Relaxed structures: SnMoTe4

In SnMoTe4, every Mo atom was replaced by W or Re. Each began in the structure of SnMoTe4, and the atoms and the lattice relaxed within its symmetry.

SnWTe4 (P3m1), unstable to distortion according to a learned potential, relaxed in r2SCAN+rVV10 (VASP):
{"group": "P3m1", "cell": {"a": 3.864, "c": 13.719}, "sites": [["Sn", "1c", "2/3", "1/3", 0.1238], ["Te", "1a", 0, 0, 0.5053], ["Te", "1a", 0, 0, 0.9888], ["Te", "1b", "1/3", "2/3", 0.2585], ["Te", "1c", "2/3", "1/3", 0.7471], ["W", "1b", "1/3", "2/3", 0.6264]]}

SnReTe4 (P3m1), unstable to distortion according to a learned potential, relaxed in r2SCAN+rVV10 (VASP):
{"group": "P3m1", "cell": {"a": 3.974, "c": 12.578}, "sites": [["Re", "1b", "1/3", "2/3", 0.6299], ["Sn", "1c", "2/3", "1/3", 0.1209], ["Te", "1a", 0, 0, 0.5139], ["Te", "1a", 0, 0, 0.976], ["Te", "1b", "1/3", "2/3", 0.2633], ["Te", "1c", "2/3", "1/3", 0.746]]}
